Relaxed structures: SrPd2Sb2

Biaxial strain was applied to SrPd2Sb2 in the (001) plane. Positive strain is tensile. Indices refer to the conventional cell of the ordered crystal (I4/mmm). The atoms and the rest of the lattice relaxed, so that the only stress is the imposed one.

SrPd2Sb2 (I4/mmm), unstable to distortion according to a learned potential, relaxed in PBEsol (VASP):
{"group": "I4/mmm", "cell": {"a": 4.614, "c": 10.886}, "sites": [["Pd", "4d", 0, 0.5, 0.25], ["Sb", "4e", 0, 0, 0.3681], ["Sr", "2a", 0, 0, 0]]}

SrPd2Sb2 (I4/mmm), -0.75% biaxial strain in the (001) plane, relaxed in PBEsol (VASP):
{"group": "I4/mmm", "cell": {"a": 4.579, "c": 10.975}, "sites": [["Pd", "4d", 0, 0.5, 0.25], ["Sb", "4e", 0, 0, 0.3691], ["Sr", "2a", 0, 0, 0]]}

SrPd2Sb2 (I4/mmm), +0.75% biaxial strain in the (001) plane, relaxed in PBEsol (VASP):
{"group": "I4/mmm", "cell": {"a": 4.648, "c": 10.8}, "sites": [["Pd", "4d", 0, 0.5, 0.25], ["Sb", "4e", 0, 0, 0.367], ["Sr", "2a", 0, 0, 0]]}

SrPd2Sb2 (I4/mmm), +1.5% biaxial strain in the (001) plane, relaxed in PBEsol (VASP):
{"group": "I4/mmm", "cell": {"a": 4.683, "c": 10.716}, "sites": [["Pd", "4d", 0, 0.5, 0.25], ["Sb", "4e", 0, 0, 0.366], ["Sr", "2a", 0, 0, 0]]}

SrPd2Sb2 (I4/mmm), +1.5% biaxial strain in the (001) plane, other dimensions held, relaxed in PBEsol (VASP):
{"group": "I4/mmm", "cell": {"a": 4.683, "c": 10.886}, "sites": [["Pd", "4d", 0, 0.5, 0.25], ["Sb", "4e", 0, 0, 0.3662], ["Sr", "2a", 0, 0, 0]]}
